Crystal record: W2Zr3N5 (P-6m2)

W2Zr3N5 was built from W2Mo3N5 (P-6m2; itself made from MoN by substitution) by replacing Mo by Zr.

How was it computed?
The geometry is from r2SCAN (VASP, 520 eV cutoff) under symmetry constraints. Values from the machine-learned potential PET-OMat-S follow a separate relaxation.

Computing times, on virtual CPUs of a shared AMD EPYC server
Method | k-points | One run
r2SCAN (VASP) | 13×13×2 | not given
r2SCAN (GPAW) | 13×13×2 | 4.6 min on 8 CPUs
SCAN (VASP) | 13×13×2 | not given
TM (VASP) | 13×13×2 | not given
PET-OMat-S | n/a | under 1 s on 1 CPU
One run is the wall time to compute the 10-atom cell from scratch, at fixed geometry with those k-points, plus any analysis of its bands, orbitals and charges, which differs between methods.

The density of states is a broadened average over interpolated bands, and can be 20% or more from the value at the Fermi level itself.

What does the calculation predict?
Formation energy (eV/atom): r2SCAN gives −1.147, PET-OMat-S gives −1.042
Volume per atom (Å³): r2SCAN gives 11.38, PET-OMat-S gives 11.45
Bulk modulus (GPa): PET-OMat-S gives 271
Density of states at E_F (states/eV per atom): r2SCAN gives 0.24

It has no band gap in r2SCAN, and the states at the Fermi level are mainly Zr d.

What is known of its stability?
At 0 K, PET-OMat-S finds no imaginary vibration in a supercell of 40 atoms.

Where are the atoms?
data_W2Zr3N5
_symmetry_space_group_name_H-M 'P-6m2'
_symmetry_Int_Tables_number 187
_cell_length_a 2.981
_cell_length_b 2.981
_cell_length_c 14.791
_cell_angle_alpha 90
_cell_angle_beta 90
_cell_angle_gamma 120
loop_
_atom_site_label
_atom_site_fract_x
_atom_site_fract_y
_atom_site_fract_z
N1 0.6667 0.3333 0.1113
N2 0.6667 0.3333 0.288
N3 0.6667 0.3333 0.5
Zr1 0 0 0
Zr2 0 0 0.4004
W1 0 0 0.2